Relaxed structures: MnRh2Pd2In

The amount of Au in MnRh2Pd2In was varied, by putting it in place of one Pd atom (next to 2 In, 3 Mn, 1 Pd and 6 Rh) in cells of 24 and 12 atoms. In each cell the atoms and the lattice relaxed.

Au substituting for Pd (next to 2 In, 3 Mn, 1 Pd and 6 Rh) in MnRh2Pd2In (Pm), 12.5% Au, spin-polarized, relaxed in PBEsol:
24
Lattice="-5.5014 3.9225 0.0119 5.5014 3.9225 -0.0119 0.018 3.9225 -8.2412" pbc="T T T"
Pd 2.024 5.876 -7.66
Pd 2.024 9.814 -7.66
In -0.75 5.88 -7.516
In -0.75 9.81 -7.516
Pd 0.606 3.922 -6.246
Pd 0.597 7.845 -6.245
Pd -2.135 7.845 -6.11
Pd 3.369 7.845 -6.147
In 1.995 5.907 -4.854
In -3.506 5.86 -4.842
Rh -0.783 5.89 -4.673
Rh 4.718 5.878 -4.685
Au 0.708 3.922 -3.393
Pd 0.714 7.845 -3.399
Mn -1.959 3.922 -3.29
Mn -1.906 7.845 -3.288
Rh -3.313 5.874 -2.084
Rh 2.189 5.893 -2.095
Rh -0.59 1.937 -2.003
Rh -0.59 5.908 -2.003
Mn -4.682 3.922 -0.825
Rh -2.029 3.922 -0.784
Mn 0.811 3.922 -0.781
Rh 3.454 3.922 -0.796

Au substituting for Pd (next to 2 In, 3 Mn, 1 Pd and 6 Rh) in MnRh2Pd2In (Pm), 25% Au, spin-polarized, relaxed in PBEsol:
12
Lattice="0 -3.9326 0 -5.5177 0 0.0361 0.0542 0 -8.2541" pbc="T T T"
Pd -3.452 -1.966 -7.649
In -0.72 -1.966 -7.521
Pd -4.876 0 -6.231
Pd -2.102 0 -6.129
In -3.477 -1.966 -4.854
Rh -0.762 -1.966 -4.684
Au -4.797 0 -3.369
Mn -1.936 0 -3.277
Rh -3.312 -1.966 -2.075
Rh -0.6 -1.966 -1.992
Mn -4.701 0 -0.756
Rh -2.046 0 -0.771
